Orthorhombic TaMoCN from first principles

TaMoCN was built from TaWCN (Pmm2; itself made from WN by substitution) by replacing W by Mo.

r2SCAN: meta-GGA DFT (our DFT code), gave the structure
PBEsol: plane-wave DFT (our DFT code), relaxed for itself

Computing times, on virtual CPUs of a shared AMD EPYC server
Method | k-points | One run
r2SCAN (our DFT code) | 12×13×7 | 40 s on 1 CPU
PBEsol (our DFT code) | 12×13×7 | 24 s on 1 CPU
r2SCAN-L (VASP) | 12×13×7 | not given
r2SCAN+SOC (our DFT code) | 12×13×7 | 78 s on 1 CPU
HSE06 (our DFT code) | 10×11×6 | 54 s on 2 CPUs
HSE12 (our DFT code) | 10×11×6 | 58 s on 2 CPUs
RPA@r2SCAN (VASP) | n/a | not given
PBEsol+DMFT (w2dynamics) | 18×18×10 | not given
One run is the wall time to compute the 4-atom cell from scratch, at fixed geometry with those k-points, plus any analysis of its bands, orbitals and charges, which differs between methods. The RPA's time for a cell covers about twenty starts of its program, on the primitive cell and several k-meshes, which count as one run. DMFT's k-points and times are for primitive cells, which can have fewer atoms, and one run covers its bands and all the iterations of its loop.

The formation energy's elemental references include diamond-cubic C. The plasma energy is the unscreened one, from the bands' slopes on the Fermi surface, which was sampled on a fine grid of its own, and not on the k-mesh. It is not the plasmon's energy, which is shifted by transitions between bands. Among metals that have been measured, Drude fits to optical data mostly come within 10% of such values for simple and noble metals. They are up to about 40% lower for transition metals and their compounds, and lower still for strongly correlated ones. The mean over directions is a root mean square. Spin-orbit coupling can matter with Ta: in tests on metals with 5d elements, it lowered the plasma energy by 5% typically and 17% at most. The product ρλ of resistivity and mean free path follows from the Fermi surface alone, which was sampled on a fine grid of its own, and not on the k-mesh. It assumes one mean free path λ for all electrons, and gives neither ρ nor λ by itself. The smaller it is, the less resistivity a thin film's or wire's surfaces add. As a guide to real films it is rough: among metals that have been measured, fits to resistivity against thickness match it for some, and are larger for most, at times tenfold. The mean over directions is a harmonic one. Spin-orbit coupling can matter with Ta: in tests on W and Pt, it raised ρλ by 10 to 25%.

Property | r2SCAN | PBEsol
Formation energy (eV/atom) | −0.763 | −0.762
Volume per atom (Å³) | 10.59 | 10.42
Drude plasma energy (mean over directions), in eV | 1.99 | 2.20
Resistivity times mean free path, ρλ (mean over directions), in 10⁻¹⁶ Ω m² | 57.3 | 46.0

It has no band gap in r2SCAN, and the states at the Fermi level are mainly Mo d and Ta d. It has none in HSE06 or HSE12 either. Dynamical mean-field theory (PBEsol+DMFT in w2dynamics; U = 3.7 eV and J = 0.53 eV on Mo d; a static U of 6 eV on N p) describes the paramagnet at 600 K. Such results depend on U and J, and some true Mott insulators stay metals. The paramagnet is a Fermi liquid. It has a mass enhancement of 1.0 and no large unscreened d moment.

At 0 K, r2SCAN finds no imaginary vibration in a supercell of 160 atoms. The RPA's numerical error is about 5 meV per atom in a crystal with a clear gap and 15 in one without, or at times three times that, so it doesn't resolve smaller differences. In RPA@r2SCAN (VASP), at the r2SCAN geometry, this crystal's formation energy from the elements is −0.704 eV/atom.

Orthorhombic, Pmm2 (No. 25), with a = 2.845 Å, b = 2.938 Å, c = 5.068 Å
C 1b (0, 1/2, 0.666)
N 1a (0, 0, 0.164)
Ta 1d (1/2, 1/2, 0.001)
Mo 1c (1/2, 0, 0.502)